Relaxed structures: WTa2S5Te

In WTa2S5Te, every Ta atom was replaced by Sn, Hf or Re. Each began in the structure of WTa2S5Te, and the atoms and the lattice relaxed within its symmetry.

WTa2S5Te (P3m1), relaxed in r2SCAN+D3(BJ) (our DFT code):
{"group": "P3m1", "cell": {"a": 3.317, "c": 18.75}, "sites": [["S", "1a", 0, 0, 0.7638], ["S", "1b", "1/3", "2/3", 0.2416], ["S", "1b", "1/3", "2/3", 0.407], ["S", "1c", "2/3", "1/3", 0.0819], ["S", "1c", "2/3", "1/3", 0.9207], ["Ta", "1b", "1/3", "2/3", 0.6845], ["Ta", "1c", "2/3", "1/3", 0.3242], ["Te", "1a", 0, 0, 0.5771], ["W", "1a", 0, 0, 0.0012]]}

WTa2S5Te (P3m1), relaxed in vdW-DF3-opt2 (Quantum ESPRESSO):
{"group": "P3m1", "cell": {"a": 3.3, "c": 18.666}, "sites": [["S", "1a", 0, 0, 0.7665], ["S", "1b", "1/3", "2/3", 0.2397], ["S", "1b", "1/3", "2/3", 0.408], ["S", "1c", "2/3", "1/3", 0.0839], ["S", "1c", "2/3", "1/3", 0.9199], ["Ta", "1b", "1/3", "2/3", 0.6855], ["Ta", "1c", "2/3", "1/3", 0.3237], ["Te", "1a", 0, 0, 0.5729], ["W", "1a", 0, 0, 0.0019]]}

WTa2S5Te (P3m1), relaxed in r2SCAN+rVV10 (VASP):
{"group": "P3m1", "cell": {"a": 3.326, "c": 18.84}, "sites": [["S", "1a", 0, 0, 0.7636], ["S", "1b", "1/3", "2/3", 0.2417], ["S", "1b", "1/3", "2/3", 0.4065], ["S", "1c", "2/3", "1/3", 0.0817], ["S", "1c", "2/3", "1/3", 0.9211], ["Ta", "1b", "1/3", "2/3", 0.6846], ["Ta", "1c", "2/3", "1/3", 0.324], ["Te", "1a", 0, 0, 0.5775], ["W", "1a", 0, 0, 0.0013]]}

WTa2S5Te (P3m1), relaxed in HSE06+D3(BJ) (our DFT code):
{"group": "P3m1", "cell": {"a": 3.262, "c": 17.991}, "sites": [["S", "1a", 0, 0, 0.767], ["S", "1b", "1/3", "2/3", 0.2386], ["S", "1b", "1/3", "2/3", 0.4117], ["S", "1c", "2/3", "1/3", 0.0855], ["S", "1c", "2/3", "1/3", 0.9176], ["Ta", "1b", "1/3", "2/3", 0.6837], ["Ta", "1c", "2/3", "1/3", 0.3251], ["Te", "1a", 0, 0, 0.5712], ["W", "1a", 0, 0, 0.0015]]}

WSn2S5Te (P3m1), unstable to distortion according to a learned potential, relaxed in rVV10 (our DFT code):
{"group": "P3m1", "cell": {"a": 3.49, "c": 19.387}, "sites": [["S", "1a", 0, 0, 0.7781], ["S", "1b", "1/3", "2/3", 0.2332], ["S", "1b", "1/3", "2/3", 0.4055], ["S", "1c", "2/3", "1/3", 0.085], ["S", "1c", "2/3", "1/3", 0.9303], ["Sn", "1b", "1/3", "2/3", 0.6955], ["Sn", "1c", "2/3", "1/3", 0.3181], ["Te", "1a", 0, 0, 0.5487], ["W", "1a", 0, 0, 0.0077]]}

WSn2S5Te (P3m1), unstable to distortion according to a learned potential, relaxed in LDA (VASP):
{"group": "P3m1", "cell": {"a": 3.381, "c": 18.588}, "sites": [["S", "1a", 0, 0, 0.7767], ["S", "1b", "1/3", "2/3", 0.2339], ["S", "1b", "1/3", "2/3", 0.415], ["S", "1c", "2/3", "1/3", 0.0881], ["S", "1c", "2/3", "1/3", 0.9288], ["Sn", "1b", "1/3", "2/3", 0.6914], ["Sn", "1c", "2/3", "1/3", 0.3209], ["Te", "1a", 0, 0, 0.5387], ["W", "1a", 0, 0, 0.0085]]}

WSn2S5Te (P3m1), unstable to distortion according to a learned potential, relaxed in HSE06+D3(BJ) (our DFT code):
{"group": "P3m1", "cell": {"a": 3.367, "c": 18.708}, "sites": [["S", "1a", 0, 0, 0.7757], ["S", "1b", "1/3", "2/3", 0.234], ["S", "1b", "1/3", "2/3", 0.4075], ["S", "1c", "2/3", "1/3", 0.0855], ["S", "1c", "2/3", "1/3", 0.927], ["Sn", "1b", "1/3", "2/3", 0.6914], ["Sn", "1c", "2/3", "1/3", 0.3198], ["Te", "1a", 0, 0, 0.5548], ["W", "1a", 0, 0, 0.0063]]}

WHf2S5Te (P3m1), relaxed in rVV10 (our DFT code):
{"group": "P3m1", "cell": {"a": 3.461, "c": 19.048}, "sites": [["Hf", "1b", "1/3", "2/3", 0.6886], ["Hf", "1c", "2/3", "1/3", 0.3213], ["S", "1a", 0, 0, 0.7682], ["S", "1b", "1/3", "2/3", 0.2375], ["S", "1b", "1/3", "2/3", 0.4058], ["S", "1c", "2/3", "1/3", 0.0813], ["S", "1c", "2/3", "1/3", 0.923], ["Te", "1a", 0, 0, 0.574], ["W", "1a", 0, 0, 0.0022]]}

WHf2S5Te (P3m1), relaxed in vdW-DF3-opt2 (Quantum ESPRESSO):
{"group": "P3m1", "cell": {"a": 3.4, "c": 18.832}, "sites": [["Hf", "1b", "1/3", "2/3", 0.6883], ["Hf", "1c", "2/3", "1/3", 0.3221], ["S", "1a", 0, 0, 0.7689], ["S", "1b", "1/3", "2/3", 0.2377], ["S", "1b", "1/3", "2/3", 0.4072], ["S", "1c", "2/3", "1/3", 0.0816], ["S", "1c", "2/3", "1/3", 0.9221], ["Te", "1a", 0, 0, 0.5723], ["W", "1a", 0, 0, 0.0019]]}

WHf2S5Te (P3m1), relaxed in LDA (VASP):
{"group": "P3m1", "cell": {"a": 3.346, "c": 18.486}, "sites": [["Hf", "1b", "1/3", "2/3", 0.6882], ["Hf", "1c", "2/3", "1/3", 0.3225], ["S", "1a", 0, 0, 0.7701], ["S", "1b", "1/3", "2/3", 0.2369], ["S", "1b", "1/3", "2/3", 0.4087], ["S", "1c", "2/3", "1/3", 0.0825], ["S", "1c", "2/3", "1/3", 0.9212], ["Te", "1a", 0, 0, 0.57], ["W", "1a", 0, 0, 0.0018]]}

WHf2S5Te (P3m1), relaxed in HSE06+D3(BJ) (our DFT code):
{"group": "P3m1", "cell": {"a": 3.37, "c": 18.324}, "sites": [["Hf", "1b", "1/3", "2/3", 0.6876], ["Hf", "1c", "2/3", "1/3", 0.3227], ["S", "1a", 0, 0, 0.77], ["S", "1b", "1/3", "2/3", 0.2364], ["S", "1b", "1/3", "2/3", 0.4096], ["S", "1c", "2/3", "1/3", 0.0823], ["S", "1c", "2/3", "1/3", 0.9207], ["Te", "1a", 0, 0, 0.5713], ["W", "1a", 0, 0, 0.0015]]}

WRe2S5Te (P3m1), spin-polarized, unstable to distortion according to a learned potential, relaxed in rVV10 (our DFT code):
{"group": "P3m1", "cell": {"a": 3.27, "c": 18.992}, "sites": [["Re", "1b", "1/3", "2/3", 0.6856], ["Re", "1c", "2/3", "1/3", 0.3229], ["S", "1a", 0, 0, 0.7625], ["S", "1b", "1/3", "2/3", 0.2439], ["S", "1b", "1/3", "2/3", 0.4033], ["S", "1c", "2/3", "1/3", 0.0857], ["S", "1c", "2/3", "1/3", 0.9208], ["Te", "1a", 0, 0, 0.574], ["W", "1a", 0, 0, 0.0033]]}

WRe2S5Te (P3m1), spin-polarized, unstable to distortion according to a learned potential, relaxed in LDA (VASP):
{"group": "P3m1", "cell": {"a": 3.166, "c": 18.568}, "sites": [["Re", "1b", "1/3", "2/3", 0.685], ["Re", "1c", "2/3", "1/3", 0.3232], ["S", "1a", 0, 0, 0.7635], ["S", "1b", "1/3", "2/3", 0.242], ["S", "1b", "1/3", "2/3", 0.4062], ["S", "1c", "2/3", "1/3", 0.0871], ["S", "1c", "2/3", "1/3", 0.9198], ["Te", "1a", 0, 0, 0.5717], ["W", "1a", 0, 0, 0.0036]]}

WRe2S5Te (P3m1), spin-polarized, unstable to distortion according to a learned potential, relaxed in r2SCAN+rVV10 (VASP):
{"group": "P3m1", "cell": {"a": 3.225, "c": 18.98}, "sites": [["Re", "1b", "1/3", "2/3", 0.6844], ["Re", "1c", "2/3", "1/3", 0.3239], ["S", "1a", 0, 0, 0.7603], ["S", "1b", "1/3", "2/3", 0.2454], ["S", "1b", "1/3", "2/3", 0.4033], ["S", "1c", "2/3", "1/3", 0.0846], ["S", "1c", "2/3", "1/3", 0.9217], ["Te", "1a", 0, 0, 0.5752], ["W", "1a", 0, 0, 0.0032]]}

WRe2S5Te (P3m1), spin-polarized, unstable to distortion according to a learned potential, relaxed in HSE06+D3(BJ) (our DFT code):
{"group": "P3m1", "cell": {"a": 3.159, "c": 18.164}, "sites": [["Re", "1b", "1/3", "2/3", 0.6845], ["Re", "1c", "2/3", "1/3", 0.3242], ["S", "1a", 0, 0, 0.7639], ["S", "1b", "1/3", "2/3", 0.242], ["S", "1b", "1/3", "2/3", 0.4075], ["S", "1c", "2/3", "1/3", 0.0883], ["S", "1c", "2/3", "1/3", 0.918], ["Te", "1a", 0, 0, 0.5704], ["W", "1a", 0, 0, 0.0032]]}

WRe2S5Te (P3m1), held on the lattice of WTa2S5Te, relaxed in r2SCAN+D3(BJ) (our DFT code):
{"group": "P3m1", "cell": {"a": 3.317, "c": 18.753}, "sites": [["Re", "1b", "1/3", "2/3", 0.6837], ["Re", "1c", "2/3", "1/3", 0.3249], ["S", "1a", 0, 0, 0.7575], ["S", "1b", "1/3", "2/3", 0.2487], ["S", "1b", "1/3", "2/3", 0.4014], ["S", "1c", "2/3", "1/3", 0.0834], ["S", "1c", "2/3", "1/3", 0.922], ["Te", "1a", 0, 0, 0.5778], ["W", "1a", 0, 0, 0.0027]]}

WRe2S5Te (P3m1), held on the lattice of WTa2S5Te, relaxed in rVV10 (our DFT code):
{"group": "P3m1", "cell": {"a": 3.361, "c": 18.879}, "sites": [["Re", "1b", "1/3", "2/3", 0.6851], ["Re", "1c", "2/3", "1/3", 0.3235], ["S", "1a", 0, 0, 0.76], ["S", "1b", "1/3", "2/3", 0.2465], ["S", "1b", "1/3", "2/3", 0.4014], ["S", "1c", "2/3", "1/3", 0.0844], ["S", "1c", "2/3", "1/3", 0.9215], ["Te", "1a", 0, 0, 0.5765], ["W", "1a", 0, 0, 0.0031]]}

WRe2S5Te (P3m1), held on the lattice of WTa2S5Te, relaxed in LDA (VASP):
{"group": "P3m1", "cell": {"a": 3.234, "c": 18.428}, "sites": [["Re", "1b", "1/3", "2/3", 0.6844], ["Re", "1c", "2/3", "1/3", 0.324], ["S", "1a", 0, 0, 0.7614], ["S", "1b", "1/3", "2/3", 0.2448], ["S", "1b", "1/3", "2/3", 0.4047], ["S", "1c", "2/3", "1/3", 0.0863], ["S", "1c", "2/3", "1/3", 0.9202], ["Te", "1a", 0, 0, 0.5729], ["W", "1a", 0, 0, 0.0033]]}

WRe2S5Te (P3m1), held on the lattice of WTa2S5Te, relaxed in HSE06+D3(BJ) (our DFT code):
{"group": "P3m1", "cell": {"a": 3.21, "c": 18.27}, "sites": [["Re", "1b", "1/3", "2/3", 0.6834], ["Re", "1c", "2/3", "1/3", 0.3254], ["S", "1a", 0, 0, 0.7611], ["S", "1b", "1/3", "2/3", 0.2459], ["S", "1b", "1/3", "2/3", 0.4057], ["S", "1c", "2/3", "1/3", 0.0868], ["S", "1c", "2/3", "1/3", 0.919], ["Te", "1a", 0, 0, 0.5717], ["W", "1a", 0, 0, 0.003]]}
